Relaxed structures: Si6GeC5

In Si6GeC5, one C atom in 15 (site 1 of 2) was replaced by B or N. All runs used one cell of 36 atoms, in which the atoms and the lattice relaxed.

B substituting for C (site 1 of 2) in Si6GeC5 (P31m), 1 in 15, relaxed in PBE (GPAW):
{"group": "R3", "cell": {"a": 9.704, "c": 16.082}, "sites": [["B", "3a", 0, 0, 0.1789], ["C", "3a", 0, 0, 0.5146], ["C", "3a", 0, 0, 0.8468], ["C", "9b", 0.0032, 0.6696, 0.5141], ["C", "9b", 0.2156, 0.768, 0.0162], ["C", "9b", 0.2162, 0.7678, 0.6782], ["C", "9b", 0.2168, 0.7674, 0.3473], ["Ge", "9b", 0.0034, 0.3361, 0.8453], ["Si", "3a", 0, 0, 0.0554], ["Si", "3a", 0, 0, 0.3923], ["Si", "3a", 0, 0, 0.7248], ["Si", "9b", 0.0014, 0.6675, 0.7256], ["Si", "9b", 0.0015, 0.3341, 0.7025], ["Si", "9b", 0.2007, 0.7425, 0.8969], ["Si", "9b", 0.2057, 0.7449, 0.2269], ["Si", "9b", 0.206, 0.1261, 0.8928]]}

N substituting for C (site 1 of 2) in Si6GeC5 (P31m), 1 in 15, relaxed in PBE (GPAW):
{"group": "R3", "cell": {"a": 9.71, "c": 15.845}, "sites": [["C", "3a", 0, 0, 0.5143], ["C", "3a", 0, 0, 0.8481], ["C", "9b", 0.0005, 0.666, 0.8477], ["C", "9b", 0.2147, 0.1168, 0.3469], ["C", "9b", 0.2156, 0.1174, 0.6813], ["C", "9b", 0.2157, 0.1171, 0.0156], ["Ge", "9b", 0.0019, 0.3345, 0.1793], ["N", "3a", 0, 0, 0.1817], ["Si", "3a", 0, 0, 0.0561], ["Si", "3a", 0, 0, 0.3921], ["Si", "3a", 0, 0, 0.7254], ["Si", "9b", 0, 0.6659, 0.0583], ["Si", "9b", 0.0012, 0.3334, 0.3673], ["Si", "9b", 0.2044, 0.128, 0.5606], ["Si", "9b", 0.2045, 0.128, 0.8939], ["Si", "9b", 0.205, 0.7457, 0.8933]]}
